Relaxed structures: Ge7Si

One point defect at a time was put into Ge7Si: Si vacancy; Ge vacancy (site 2 of 3). The perfect cell has 32 atoms. Its lattice was held, and the atoms relaxed.

A neutral Si vacancy in Ge7Si (R3), 32-atom cell, relaxed in LDA (GPAW):
{"group": "R3", "cell": {"a": 9.667, "c": 23.749}, "sites": [["Ge", "3a", 0, 0, 0.1272], ["Ge", "3a", 0, 0, 0.4241], ["Ge", "3a", 0, 0, 0.6766], ["Ge", "3a", 0, 0, 0.9289], ["Ge", "9b", 0.0212, 0.2445, 0.1871], ["Ge", "9b", 0.0304, 0.2639, 0.4421], ["Ge", "9b", 0.0354, 0.2705, 0.9401], ["Ge", "9b", 0.0408, 0.274, 0.6933], ["Ge", "9b", 0.0979, 0.6943, 0.9799], ["Ge", "9b", 0.1023, 0.7044, 0.2263], ["Ge", "9b", 0.1032, 0.6952, 0.4782], ["Ge", "9b", 0.1066, 0.6854, 0.7329], ["Si", "3a", 0, 0, 0.3242], ["Si", "3a", 0, 0, 0.5755], ["Si", "3a", 0, 0, 0.8292]]}

A neutral Ge vacancy (site 2 of 3) in Ge7Si (R3), 32-atom cell, relaxed in LDA (GPAW):
31
Lattice="-4.8335 8.3719 0 4.8335 8.3719 0 -4.8335 -2.7906 -7.9162" pbc="T T T"
Si -4.829 8.352 -7.689
Ge -3.398 6.439 -7.33
Ge -3.936 10.577 -7.278
Ge -7.22 8.238 -7.24
Ge -7.29 5.874 -6.511
Ge -1.403 7.558 -6.505
Ge -1.182 3.216 -6.371
Ge -0.074 5.491 -6.16
Si -4.721 2.751 -5.666
Ge -3.853 4.998 -5.378
Ge -2.334 10.894 -5.349
Ge -2.676 1.318 -5.042
Ge -5.843 6.151 -4.517
Ge -2.519 8.584 -4.537
Ge -5.044 8.502 -4.318
Si 0.024 5.608 -3.774
Ge 1.085 7.831 -3.473
Ge -2.378 5.224 -3.383
Ge -3.491 11.963 -3.411
Ge -2.442 2.826 -2.731
Ge -0.962 8.918 -2.603
Ge -1.501 13.088 -2.585
Ge -0.027 11.167 -2.166
Si -4.863 8.399 -1.897
Ge -3.483 6.395 -1.428
Ge 2.434 8.151 -1.402
Ge -3.834 10.573 -1.368
Ge -1.065 3.319 -0.653
Ge 2.411 5.83 -0.603
Ge -1.468 7.522 -0.591
Ge -0.007 5.536 -0.159
